Relaxed structures: FePt2

The outermost plane of Fe on both faces of a (10-10) film of FePt2 was replaced by Mn, Ru or Os. The film has 24 atoms in its cell. They relaxed, at the in-plane lattice that an earlier step gave it.

A (10-10) film of FePt2, about 15 Å thick, spin-polarized, relaxed in PBEsol:
24
Lattice="4.3092 0 0 0 5.3131 0 0 0 26.6868" pbc="T T F"
Fe 0 1.328 6.609
Pt 0 3.985 6.651
Pt 2.155 0.015 7.588
Pt 2.155 2.641 7.588
Pt 0 1.328 9.014
Fe 0 3.985 9.044
Fe 2.155 1.328 10.204
Pt 2.155 3.985 10.252
Pt 0 2.657 11.478
Pt 0 5.312 11.478
Pt 2.155 1.328 12.707
Fe 2.155 3.985 12.73
Fe 0 1.328 13.956
Pt 0 3.985 13.979
Pt 2.155 0.001 15.209
Pt 2.155 2.656 15.209
Pt 0 1.328 16.435
Fe 0 3.985 16.483
Fe 2.155 1.328 17.643
Pt 2.155 3.985 17.672
Pt 0 2.672 19.099
Pt 0 5.298 19.099
Pt 2.155 1.328 20.036
Fe 2.155 3.985 20.078

A (10-10) film of FePt2, about 15 Å thick, with Mn for the outermost Fe, spin-polarized, relaxed in PBEsol:
24
Lattice="4.3092 0 0 0 5.3131 0 0 0 26.4729" pbc="T T F"
Mn 0 1.328 6.379
Pt 0 3.985 6.555
Pt 2.155 0.005 7.544
Pt 2.155 2.651 7.544
Pt 0 1.328 8.888
Fe 0 3.985 8.942
Fe 2.155 1.328 10.087
Pt 2.155 3.985 10.156
Pt 0 0 11.366
Pt 0 2.656 11.366
Pt 2.155 1.328 12.598
Fe 2.155 3.985 12.631
Fe 0 1.328 13.842
Pt 0 3.985 13.875
Pt 2.155 0 15.107
Pt 2.155 2.657 15.107
Pt 0 1.328 16.317
Fe 0 3.985 16.386
Fe 2.155 1.328 17.531
Pt 2.155 3.985 17.585
Pt 0 2.662 18.929
Pt 0 5.308 18.929
Pt 2.155 1.328 19.918
Mn 2.155 3.985 20.094

A (10-10) film of FePt2, about 15 Å thick, with Os for the outermost Fe, spin-polarized, relaxed in PBEsol:
24
Lattice="4.3092 0 0 0 5.3131 0 0 0 26.4729" pbc="T T F"
Pt 0 3.985 6.423
Os 0 1.328 6.551
Pt 2.155 0.016 7.23
Pt 2.155 2.64 7.23
Fe 0 3.985 8.875
Pt 0 1.328 8.988
Fe 2.155 1.328 10.139
Pt 2.155 3.985 10.084
Pt 0 2.66 11.372
Pt 0 5.31 11.372
Pt 2.155 1.328 12.626
Fe 2.155 3.985 12.587
Pt 0 3.985 13.847
Fe 0 1.328 13.886
Pt 2.155 0.003 15.1
Pt 2.155 2.653 15.1
Fe 0 3.985 16.334
Pt 0 1.328 16.389
Pt 2.155 3.985 17.485
Fe 2.155 1.328 17.598
Pt 0 2.673 19.242
Pt 0 5.297 19.242
Os 2.155 3.985 19.922
Pt 2.155 1.328 20.05
